Relaxed structures: MgSc2Zn

Films of MgSc2Zn with (110) faces were cut to different thicknesses. Each has the bulk's composition, and bare surfaces. The in-plane lattice was held at the bulk's, and all atoms relaxed.

MgSc2Zn (Fm-3m), relaxed in BEEF-vdW (VASP):
{"group": "Fm-3m", "cell": {"a": 6.936}, "sites": [["Mg", "4a", 0, 0, 0], ["Sc", "8c", 0.25, 0.25, 0.25], ["Zn", "4b", 0, 0, 0.5]]}

The (110) surface of MgSc2Zn (Fm-3m), 4.8 Å film, relaxed in r2SCAN (VASP):
8
Lattice="4.8816 0 0 0 6.9036 0 0 0 15.4175" pbc="T T F"
Mg 2.441 3.452 5.951
Zn 2.441 0 6.603
Sc 0 1.663 6.769
Sc 0 5.241 6.769
Sc 2.441 1.789 8.648
Sc 2.441 5.115 8.648
Zn 0 3.452 8.814
Mg 0 0 9.466

The (110) surface of MgSc2Zn (Fm-3m), 4.8 Å film, relaxed in PBEsol (VASP):
8
Lattice="4.8345 0 0 0 6.837 0 0 0 15.4175" pbc="T T F"
Mg 2.417 3.418 5.964
Zn 2.417 0 6.603
Sc 0 1.639 6.79
Sc 0 5.198 6.79
Sc 2.417 1.779 8.628
Sc 2.417 5.058 8.628
Zn 0 3.418 8.814
Mg 0 0 9.454

The (110) surface of MgSc2Zn (Fm-3m), 4.8 Å film, relaxed in BEEF-vdW (VASP):
8
Lattice="4.9045 0 0 0 6.9361 0 0 0 15.4175" pbc="T T F"
Mg 2.452 3.468 5.955
Zn 2.452 0 6.524
Sc 0 1.684 6.787
Sc 0 5.252 6.787
Sc 2.452 1.784 8.63
Sc 2.452 5.152 8.63
Zn 0 3.468 8.894
Mg 0 0 9.462

The (110) surface of MgSc2Zn (Fm-3m), 7.3 Å film, relaxed in r2SCAN (VASP):
12
Lattice="4.8816 0 0 0 6.9036 0 0 0 17.835" pbc="T T F"
Mg 2.441 3.452 6.072
Sc 0 1.735 6.58
Sc 0 5.169 6.58
Zn 2.441 0 6.767
Mg 0 0 8.918
Sc 2.441 1.851 8.918
Zn 0 3.452 8.918
Sc 2.441 5.052 8.918
Zn 2.441 0 11.068
Sc 0 1.735 11.255
Sc 0 5.169 11.255
Mg 2.441 3.452 11.763

The (110) surface of MgSc2Zn (Fm-3m), 7.3 Å film, relaxed in PBEsol (VASP):
12
Lattice="4.8345 0 0 0 6.837 0 0 0 17.835" pbc="T T F"
Mg 2.417 3.418 6.1
Sc 0 1.709 6.605
Sc 0 5.128 6.605
Zn 2.417 0 6.791
Mg 0 0 8.918
Sc 2.417 1.834 8.918
Zn 0 3.418 8.918
Sc 2.417 5.003 8.918
Zn 2.417 0 11.044
Sc 0 1.709 11.23
Sc 0 5.128 11.23
Mg 2.417 3.418 11.735

The (110) surface of MgSc2Zn (Fm-3m), 7.3 Å film, relaxed in BEEF-vdW (VASP):
12
Lattice="4.9045 0 0 0 6.9361 0 0 0 17.835" pbc="T T F"
Mg 2.452 3.468 6.069
Sc 0 1.752 6.579
Sc 0 5.184 6.579
Zn 2.452 0 6.73
Mg 0 0 8.918
Sc 2.452 1.862 8.918
Zn 0 3.468 8.918
Sc 2.452 5.074 8.918
Zn 2.452 0 11.105
Sc 0 1.752 11.256
Sc 0 5.184 11.256
Mg 2.452 3.468 11.766

The (110) surface of MgSc2Zn (Fm-3m), 9.7 Å film, relaxed in r2SCAN (VASP):
16
Lattice="4.8816 0 0 0 6.9036 0 0 0 20.2525" pbc="T T F"
Mg 2.441 3.452 5.813
Zn 2.441 0 6.655
Sc 0 1.802 6.67
Sc 0 5.102 6.67
Sc 2.441 1.834 8.718
Sc 2.441 5.07 8.718
Mg 0 0 9.039
Zn 0 3.452 9.112
Zn 2.441 0 11.141
Mg 2.441 3.452 11.213
Sc 0 1.618 11.535
Sc 0 5.285 11.535
Sc 2.441 1.65 13.583
Zn 0 3.452 13.597
Sc 2.441 5.253 13.583
Mg 0 0 14.44

The (110) surface of MgSc2Zn (Fm-3m), 9.7 Å film, relaxed in PBEsol (VASP):
16
Lattice="4.8345 0 0 0 6.837 0 0 0 20.2525" pbc="T T F"
Mg 2.417 3.418 5.861
Zn 2.417 0 6.677
Sc 0 1.769 6.716
Sc 0 5.068 6.716
Sc 2.417 1.815 8.727
Sc 2.417 5.022 8.727
Mg 0 0 9.064
Zn 0 3.418 9.124
Zn 2.417 0 11.129
Mg 2.417 3.418 11.189
Sc 0 1.604 11.526
Sc 0 5.233 11.526
Sc 2.417 1.649 13.536
Sc 2.417 5.188 13.536
Zn 0 3.418 13.576
Mg 0 0 14.392

The (110) surface of MgSc2Zn (Fm-3m), 9.7 Å film, relaxed in BEEF-vdW (VASP):
16
Lattice="4.9045 0 0 0 6.9361 0 0 0 20.2525" pbc="T T F"
Mg 2.452 3.468 5.807
Zn 2.452 0 6.581
Sc 0 1.816 6.679
Sc 0 5.12 6.679
Sc 2.452 1.843 8.694
Sc 2.452 5.093 8.694
Mg 0 0 9.048
Zn 0 3.468 9.126
Zn 2.452 0 11.126
Mg 2.452 3.468 11.204
Sc 0 1.625 11.559
Sc 0 5.311 11.559
Sc 2.452 1.652 13.574
Sc 2.452 5.284 13.574
Zn 0 3.468 13.672
Mg 0 0 14.445
